Relaxed structures: TiRu3O8

Biaxial strain was applied to TiRu3O8 in the (001) plane. Positive strain is tensile. Indices refer to the conventional cell of the ordered crystal (P2/m). On the tetragonal axes of the simpler crystal in which Ti and Ru aren't told apart, (001) is of the type {100}. The atoms and the rest of the lattice relaxed, so that the only stress is the imposed one.

TiRu3O8 (P2/m), -1% biaxial strain in the (001) plane, relaxed in PBEsol:
{"group": "P2/m", "cell": {"a": 4.48, "b": 3.021, "c": 9.126, "beta": 90.04}, "sites": [["O", "2m", 0.3019, 0, 0.4034], ["O", "2m", 0.3041, 0, 0.9031], ["O", "2n", 0.1944, 0.5, 0.1557], ["O", "2n", 0.1978, 0.5, 0.6518], ["Ru", "1h", 0.5, 0.5, 0.5], ["Ru", "2m", 0.0011, 0, 0.2542], ["Ti", "1e", 0.5, 0.5, 0]]}

TiRu3O8 (P2/m), -2% biaxial strain in the (001) plane, relaxed in PBEsol:
{"group": "P2/m", "cell": {"a": 4.435, "b": 2.99, "c": 9.26, "beta": 90.08}, "sites": [["O", "2m", 0.2954, 0, 0.4049], ["O", "2m", 0.2991, 0, 0.905], ["O", "2n", 0.2003, 0.5, 0.1573], ["O", "2n", 0.2044, 0.5, 0.6537], ["Ru", "1h", 0.5, 0.5, 0.5], ["Ru", "2m", 0.0005, 0, 0.2539], ["Ti", "1e", 0.5, 0.5, 0]]}

TiRu3O8 (P2/m), -3% biaxial strain in the (001) plane, relaxed in PBEsol:
{"group": "P2/m", "cell": {"a": 4.389, "b": 2.96, "c": 9.393, "beta": 90.16}, "sites": [["O", "2m", 0.288, 0, 0.4065], ["O", "2m", 0.2933, 0, 0.907], ["O", "2n", 0.2076, 0.5, 0.1589], ["O", "2n", 0.212, 0.5, 0.6556], ["Ru", "1h", 0.5, 0.5, 0.5], ["Ru", "2m", 0.0003, 0, 0.7466], ["Ti", "1e", 0.5, 0.5, 0]]}

TiRu3O8 (P2/m), -3% biaxial strain in the (001) plane, other dimensions held, relaxed in PBEsol:
{"group": "P2/m", "cell": {"a": 4.389, "b": 2.96, "c": 8.991, "beta": 90.01}, "sites": [["O", "2m", 0.2954, 0, 0.405], ["O", "2m", 0.2961, 0, 0.9062], ["O", "2n", 0.2041, 0.5, 0.6541], ["O", "2n", 0.2042, 0.5, 0.1575], ["Ru", "1h", 0.5, 0.5, 0.5], ["Ru", "2m", 0.0004, 0, 0.2531], ["Ti", "1e", 0.5, 0.5, 0]]}
